Relaxed structures: In3AlGa2N6

In In3AlGa2N6, every N atom was replaced by P, As or Sb. Each began in the structure of In3AlGa2N6, and the atoms and the lattice relaxed within its symmetry.

In3AlGa2N6 (P31m), relaxed in SCAN (VASP):
{"group": "P31m", "cell": {"a": 5.787, "c": 5.481}, "sites": [["Al", "1a", 0, 0, 0.4971], ["Ga", "2b", "1/3", "2/3", 0.4975], ["In", "3c", 0, 0.6689, 0.9994], ["N", "1a", 0, 0, 0.1581], ["N", "2b", "1/3", "2/3", 0.147], ["N", "3c", 0, 0.6758, 0.6026]]}

In3AlGa2N6 (P31m), relaxed in PBE+D4 (CP2K):
{"group": "P31m", "cell": {"a": 5.81, "c": 5.52}, "sites": [["Al", "1a", 0, 0, 0.4984], ["Ga", "2b", "1/3", "2/3", 0.4974], ["In", "3c", 0, 0.33, 0.9982], ["N", "1a", 0, 0, 0.161], ["N", "2b", "1/3", "2/3", 0.1472], ["N", "3c", 0, 0.323, 0.6022]]}

In3AlGa2P6 (P31m), relaxed in LDA (Quantum ESPRESSO):
{"group": "P31m", "cell": {"a": 6.85, "c": 6.536}, "sites": [["Al", "1a", 0, 0, 0.5005], ["Ga", "2b", "1/3", "2/3", 0.5], ["In", "3c", 0, 0.6664, 0.9967], ["P", "1a", 0, 0, 0.142], ["P", "2b", "1/3", "2/3", 0.1422], ["P", "3c", 0, 0.6656, 0.611]]}

In3AlGa2P6 (P31m), relaxed in SCAN (VASP):
{"group": "P31m", "cell": {"a": 6.924, "c": 6.602}, "sites": [["Al", "1a", 0, 0, 0.5027], ["Ga", "2b", "1/3", "2/3", 0.4988], ["In", "3c", 0, 0.6647, 0.0029], ["P", "1a", 0, 0, 0.86], ["P", "2b", "1/3", "2/3", 0.8572], ["P", "3c", 0, 0.6674, 0.3889]]}

In3AlGa2P6 (P31m), relaxed in PBE+D4 (CP2K):
{"group": "P31m", "cell": {"a": 6.925, "c": 6.617}, "sites": [["Al", "1a", 0, 0, 0.501], ["Ga", "2b", "1/3", "2/3", 0.499], ["In", "3c", 0, 0.6673, 0.9966], ["P", "1a", 0, 0, 0.1454], ["P", "2b", "1/3", "2/3", 0.142], ["P", "3c", 0, 0.6676, 0.6106]]}

In3AlGa2As6 (P31m), relaxed in LDA (Quantum ESPRESSO):
{"group": "P31m", "cell": {"a": 7.106, "c": 6.782}, "sites": [["Al", "1a", 0, 0, 0.5005], ["As", "1a", 0, 0, 0.1413], ["As", "2b", "1/3", "2/3", 0.1412], ["As", "3c", 0, 0.6659, 0.6117], ["Ga", "2b", "1/3", "2/3", 0.5004], ["In", "3c", 0, 0.6665, 0.9966]]}

In3AlGa2As6 (P31m), relaxed in SCAN (VASP):
{"group": "P31m", "cell": {"a": 7.177, "c": 6.85}, "sites": [["Al", "1a", 0, 0, 0.5007], ["As", "1a", 0, 0, 0.8579], ["As", "2b", "1/3", "2/3", 0.8595], ["As", "3c", 0, 0.6675, 0.3881], ["Ga", "2b", "1/3", "2/3", 0.4987], ["In", "3c", 0, 0.6682, 0.0035]]}

In3AlGa2As6 (P31m), relaxed in PBE+D4 (CP2K):
{"group": "P31m", "cell": {"a": 7.2, "c": 6.883}, "sites": [["Al", "1a", 0, 0, 0.4994], ["As", "1a", 0, 0, 0.8558], ["As", "2b", "1/3", "2/3", 0.8589], ["As", "3c", 0, 0.668, 0.3886], ["Ga", "2b", "1/3", "2/3", 0.5], ["In", "3c", 0, 0.6673, 0.0037]]}

In3AlGa2Sb6 (P31m), relaxed in LDA (Quantum ESPRESSO):
{"group": "P31m", "cell": {"a": 7.63, "c": 7.281}, "sites": [["Al", "1a", 0, 0, 0.5008], ["Ga", "2b", "1/3", "2/3", 0.5008], ["In", "3c", 0, 0.334, 0.9966], ["Sb", "1a", 0, 0, 0.1378], ["Sb", "2b", "1/3", "2/3", 0.1397], ["Sb", "3c", 0, 0.3354, 0.6135]]}

In3AlGa2Sb6 (P31m), relaxed in SCAN (VASP):
{"group": "P31m", "cell": {"a": 7.729, "c": 7.377}, "sites": [["Al", "1a", 0, 0, 0.4998], ["Ga", "2b", "1/3", "2/3", 0.5003], ["In", "3c", 0, 0.6665, 0.002], ["Sb", "1a", 0, 0, 0.8624], ["Sb", "2b", "1/3", "2/3", 0.8615], ["Sb", "3c", 0, 0.665, 0.3861]]}

In3AlGa2Sb6 (P31m), relaxed in PBE+D4 (CP2K):
{"group": "P31m", "cell": {"a": 7.75, "c": 7.407}, "sites": [["Al", "1a", 0, 0, 0.4988], ["Ga", "2b", "1/3", "2/3", 0.5024], ["In", "3c", 0, 0.3338, 0.9959], ["Sb", "1a", 0, 0, 0.1388], ["Sb", "2b", "1/3", "2/3", 0.1404], ["Sb", "3c", 0, 0.3329, 0.613]]}
